Computed properties of PtP2 (C2/c)

This crystal was built from NiP2 (C2/c) by replacing Ni by Pt.

Structure relaxed by PBEsol in the program Quantum ESPRESSO. Also run on that structure: TASK (GPAW). Relaxed separately: the machine-learned potential SevenNet-l3i5 and PBE (GPAW).

Computing times, on virtual CPUs of a shared server
Method | k-points | One run
PBEsol (Quantum ESPRESSO) | 7×7×5 | not given
PBE (GPAW) | 7×7×5 | 2.9 min on 2 CPUs
TASK (GPAW) | 7×7×5 | 4.5 min on 2 CPUs
SevenNet-l3i5 | n/a | under 1 s on 1 CPU
One run is the wall time to compute the 6-atom cell from scratch, at fixed geometry with those k-points, plus any analysis of its bands, orbitals and charges, which differs between methods.

Spin-orbit coupling is left out of the properties listed below, though the crystal holds Pt. The formation energy's elemental references include orthorhombic P. A review of the runs doubts the band gap and harmonic-mean hole mass from PBE (GPAW) and TASK (GPAW), as the k-points may have missed a band edge, or a crossing of bands.

The crystal is monoclinic (C2/c). Its primitive cell in extended XYZ format, in Å:
6
Lattice="3.4553 -2.9138 -0.0686 3.4553 2.9138 -0.0686 -3.0196 0 4.9693" pbc="T T T"
P 2.233 0.717 4.043
P 0.148 0.717 3.273
P 3.743 -0.717 1.559
P 1.658 -0.717 0.789
Pt 1.728 1.457 -0.034
Pt 0.218 -1.457 2.45

Property | Method and value
Band gap (eV) | PBEsol gives 0.00, TASK gives 0.40, PBE gives 0.22
Formation energy (eV/atom) | PBEsol gives −0.634, SevenNet-l3i5 gives −0.644, PBE gives −0.594
Volume per atom (Å³) | PBEsol gives 16.48, SevenNet-l3i5 gives 17.48, PBE gives 17.23
Bulk modulus (GPa) | PBEsol gives 143, SevenNet-l3i5 gives 95
Harmonic-mean hole mass (m_e) | TASK gives 0.54
Highest TO phonon at Γ (cm⁻¹) | SevenNet-l3i5 gives 432

It has no band gap in PBEsol.

At 0 K, PBEsol in the program VASP finds no imaginary vibration at the zone centre.